Crystal record: In3Ga3STe5 (Cm)

The starting structure is that of GaTe (C2/m), with 1/6 of the Te replaced by S and 1/2 of the Ga replaced by In in one ordered arrangement.

How was it computed?
Our DFT code relaxed the cell in r2SCAN+D3(BJ), with our DFT code's soft PAW datasets, plane waves to 500 eV, Gaussian smearing of 0.02 eV. That geometry also served for the hybrid HSE06+D3(BJ) (our DFT code). A copy was also relaxed with rVV10 (our DFT code).

Computing times, on virtual CPUs of a shared AMD EPYC server
Method | k-points | One run
r2SCAN+D3(BJ) (our DFT code) | 6×6×2 | 2.6 min on 1 CPU
r2SCAN+D3(BJ) (VASP) | 6×6×2 | not given
rVV10 (our DFT code) | 6×6×2 | 91 s on 1 CPU
r2SCAN+D4 (our DFT code) | 6×6×2 | 2 min on 6 CPUs
HISS (our DFT code) | 5×5×2 | 1.7 min on 4 CPUs
HSE06+D3(BJ) (our DFT code) | 5×5×2 | 96 s on 4 CPUs
One run is the wall time to compute the 12-atom cell from scratch, at fixed geometry with those k-points, plus any analysis of its bands, orbitals and charges, which differs between methods. Semilocal runs correct the energies, forces and stresses of HISS (our DFT code) and HSE06+D3(BJ) (our DFT code) for a coarse k-mesh, and a single run's time leaves them out.

Spin-orbit coupling is left out of the properties listed below, though the crystal holds Te. The formation energy's elemental references include the S8 molecule. The HSE06+D3(BJ) k-mesh is coarse, which can put its gap about 0.05 eV off.

Where are the atoms?
The crystal is monoclinic (Cm). Its primitive cell in fractional coordinates:
a, b, c = 4.121, 9.1, 10.613 Å; α, β, γ = 103.57°, 90°, 103.09°
S 0.8246 0.6492 0.3389
Ga 0.8526 0.7053 0.563
Ga 0.2482 0.4965 0.3153
Ga 0.5813 0.1627 0.0816
In 0.1322 0.2644 0.4266
In 0.7547 0.5094 0.71
In 0.4507 0.9014 0.9036
Te 0.1758 0.3517 0.0666
Te 0.8542 0.7084 0.9627
Te 0.1435 0.2871 0.6956
Te 0.532 0.064 0.3034
Te 0.4501 0.9001 0.6328

What does the calculation predict?
Property | r2SCAN+D3(BJ) | HSE06+D3(BJ) | rVV10
Band gap (eV) | 0.98 | 1.30 | 0.32
Formation energy (eV/atom) | −0.459 | n/a | −0.345
Volume per atom (Å³) | 31.36 | n/a | 32.30
Bulk modulus (GPa) | n/a | n/a | 23
Harmonic-mean electron mass (m_e) | 0.399 | 0.353 | 0.157

In r2SCAN+D3(BJ) the gap is direct.

What is known of its stability?
At 0 K, rVV10 finds no imaginary vibration at the zone centre.